Relaxed structures: AlBAs2

In AlBAs2, every Al atom was replaced by Ga or In. Each began in the structure of AlBAs2, and the atoms and the lattice relaxed within its symmetry.

AlBAs2 (P-4m2), relaxed in revPBE (GPAW):
{"group": "P-4m2", "cell": {"a": 3.705, "c": 5.49}, "sites": [["Al", "1b", 0.5, 0.5, 0], ["As", "2g", 0, 0.5, 0.2881], ["B", "1d", 0, 0, 0.5]]}

AlBAs2 (P-4m2), relaxed in PBE+D3(BJ) (CP2K):
{"group": "P-4m2", "cell": {"a": 3.652, "c": 5.417}, "sites": [["Al", "1b", 0.5, 0.5, 0], ["As", "2g", 0, 0.5, 0.288], ["B", "1d", 0, 0, 0.5]]}

GaBAs2 (P-4m2), relaxed in PBE (VASP):
{"group": "P-4m2", "cell": {"a": 3.691, "c": 5.425}, "sites": [["As", "2g", 0, 0.5, 0.2879], ["B", "1d", 0, 0, 0.5], ["Ga", "1b", 0.5, 0.5, 0]]}

GaBAs2 (P-4m2), relaxed in revPBE (GPAW):
{"group": "P-4m2", "cell": {"a": 3.718, "c": 5.477}, "sites": [["As", "2g", 0, 0.5, 0.2891], ["B", "1d", 0, 0, 0.5], ["Ga", "1b", 0.5, 0.5, 0]]}

InBAs2 (P-4m2), relaxed in PBE (VASP):
{"group": "P-4m2", "cell": {"a": 3.784, "c": 5.831}, "sites": [["As", "2g", 0, 0.5, 0.3074], ["B", "1d", 0, 0, 0.5], ["In", "1b", 0.5, 0.5, 0]]}

InBAs2 (P-4m2), relaxed in revPBE (GPAW):
{"group": "P-4m2", "cell": {"a": 3.805, "c": 5.854}, "sites": [["As", "2g", 0, 0.5, 0.3069], ["B", "1d", 0, 0, 0.5], ["In", "1b", 0.5, 0.5, 0]]}

InBAs2 (P-4m2), relaxed in r2SCAN (VASP):
{"group": "P-4m2", "cell": {"a": 3.756, "c": 5.767}, "sites": [["As", "2g", 0, 0.5, 0.3056], ["B", "1d", 0, 0, 0.5], ["In", "1b", 0.5, 0.5, 0]]}

InBAs2 (P-4m2), relaxed in PBE+D3(BJ) (CP2K):
{"group": "P-4m2", "cell": {"a": 3.751, "c": 5.799}, "sites": [["As", "2g", 0, 0.5, 0.3079], ["B", "1d", 0, 0, 0.5], ["In", "1b", 0.5, 0.5, 0]]}

GaBAs2 (P-4m2), held on the lattice of AlBAs2, relaxed in PBE (VASP):
{"group": "P-4m2", "cell": {"a": 3.685, "c": 5.462}, "sites": [["As", "2g", 0, 0.5, 0.288], ["B", "1d", 0, 0, 0.5], ["Ga", "1b", 0.5, 0.5, 0]]}

GaBAs2 (P-4m2), held on the lattice of AlBAs2, relaxed in revPBE (GPAW):
{"group": "P-4m2", "cell": {"a": 3.706, "c": 5.489}, "sites": [["As", "2g", 0, 0.5, 0.2892], ["B", "1d", 0, 0, 0.5], ["Ga", "1b", 0.5, 0.5, 0]]}

GaBAs2 (P-4m2), held on the lattice of AlBAs2, relaxed in r2SCAN (VASP):
{"group": "P-4m2", "cell": {"a": 3.659, "c": 5.416}, "sites": [["As", "2g", 0, 0.5, 0.2861], ["B", "1d", 0, 0, 0.5], ["Ga", "1b", 0.5, 0.5, 0]]}
